Relaxed structures: InCu3O2

One point defect at a time was put into InCu3O2: O vacancy; Cu-on-In antisite. The perfect cell has 24 atoms. Its lattice was held, and the atoms relaxed.

InCu3O2 (Pccm), relaxed in r2SCAN (VASP):
{"group": "Pccm", "cell": {"a": 4.279, "b": 7.298, "c": 5.862}, "sites": [["Cu", "2d", 0.5, 0, 0], ["Cu", "4k", 0, 0.1885, 0.25], ["In", "2b", 0.5, 0.5, 0], ["O", "4q", 0.2566, 0.2091, 0]]}

InCu3O2 (Pccm), relaxed in PBEsol (VASP):
{"group": "Pccm", "cell": {"a": 4.138, "b": 7.35, "c": 5.891}, "sites": [["Cu", "2d", 0.5, 0, 0], ["Cu", "4k", 0, 0.1856, 0.25], ["In", "2b", 0.5, 0.5, 0], ["O", "4q", 0.2592, 0.2101, 0]]}

A neutral O vacancy in InCu3O2 (Pccm), 24-atom cell, relaxed in r2SCAN (VASP):
23
Lattice="-4.2785 0 -5.8619 4.2785 0 -5.8619 0 -7.2982 0" pbc="T T T"
Cu -0.009 -6.104 -10.518
Cu -0.097 -1.373 -10.279
O -0.998 -5.782 -8.909
Cu 2.121 -7.224 -8.814
O 1.048 -1.462 -8.82
In -1.818 -3.352 -8.627
Cu -0.009 -5.829 -7.36
Cu -0.068 -1.313 -7.346
Cu -2.522 -7.27 -5.862
Cu 2.046 -7.279 -5.862
O 1.063 -5.677 -5.862
In -2.334 -4.522 -5.862
In 2.679 -3.978 -5.862
O 3.02 -1.571 -5.862
O -1.125 -1.24 -5.862
Cu -0.009 -5.829 -4.364
Cu -0.068 -1.313 -4.378
In -1.818 -3.352 -3.097
Cu 2.121 -7.224 -2.91
O 1.048 -1.462 -2.904
O -0.998 -5.782 -2.815
Cu -0.097 -1.373 -1.445
Cu -0.009 -6.104 -1.206

A neutral O vacancy in InCu3O2 (Pccm), 24-atom cell, relaxed in PBEsol (VASP):
23
Lattice="-4.1377 0 -5.8912 4.1377 0 -5.8912 0 -7.3502 0" pbc="T T T"
Cu -0.021 -6.187 -10.571
Cu -0.119 -1.386 -10.342
O -0.99 -5.769 -8.979
Cu 2.049 -7.248 -8.86
O 1.023 -1.455 -8.885
In -1.686 -3.337 -8.633
Cu -0.042 -5.895 -7.408
Cu -0.047 -1.292 -7.387
Cu -2.399 -7.331 -5.891
Cu 1.956 -7.343 -5.891
O 0.998 -5.729 -5.891
In -2.248 -4.58 -5.891
In 2.635 -4.043 -5.891
O 2.865 -1.623 -5.891
O -1.079 -1.314 -5.891
Cu -0.042 -5.895 -4.374
Cu -0.047 -1.292 -4.396
In -1.686 -3.337 -3.149
Cu 2.049 -7.248 -2.923
O 1.023 -1.455 -2.897
O -0.99 -5.769 -2.804
Cu -0.119 -1.386 -1.44
Cu -0.021 -6.187 -1.211

A neutral Cu-on-In antisite in InCu3O2 (Pccm), 24-atom cell, relaxed in r2SCAN (VASP):
{"group": "C2/m", "cell": {"a": 8.557, "b": 11.724, "c": 7.298, "beta": 90.0}, "sites": [["Cu", "2a", 0, 0, 0], ["Cu", "2b", 0, 0.5, 0], ["Cu", "2d", 0, 0.5, 0.5], ["Cu", "4g", 0, 0.2428, 0], ["Cu", "8j", 0.2243, 0.3793, 0.7854], ["Cu", "8j", 0.2481, 0.3709, 0.1813], ["In", "2c", 0, 0, 0.5], ["In", "4h", 0, 0.2623, 0.5], ["O", "4i", 0.083, 0.5, 0.752], ["O", "4i", 0.1311, 0, 0.7991], ["O", "8j", 0.1327, 0.2388, 0.2026]]}

A neutral Cu-on-In antisite in InCu3O2 (Pccm), 24-atom cell, relaxed in PBEsol (VASP):
{"group": "C2/m", "cell": {"a": 8.275, "b": 11.782, "c": 7.35, "beta": 90.0}, "sites": [["Cu", "2a", 0, 0, 0], ["Cu", "2b", 0, 0.5, 0], ["Cu", "2d", 0, 0.5, 0.5], ["Cu", "4g", 0, 0.2441, 0], ["Cu", "8j", 0.2238, 0.3801, 0.7894], ["Cu", "8j", 0.2477, 0.3708, 0.1771], ["In", "2c", 0, 0, 0.5], ["In", "4h", 0, 0.2646, 0.5], ["O", "4i", 0.0795, 0.5, 0.7511], ["O", "4i", 0.1306, 0, 0.7978], ["O", "8j", 0.1316, 0.2388, 0.2041]]}
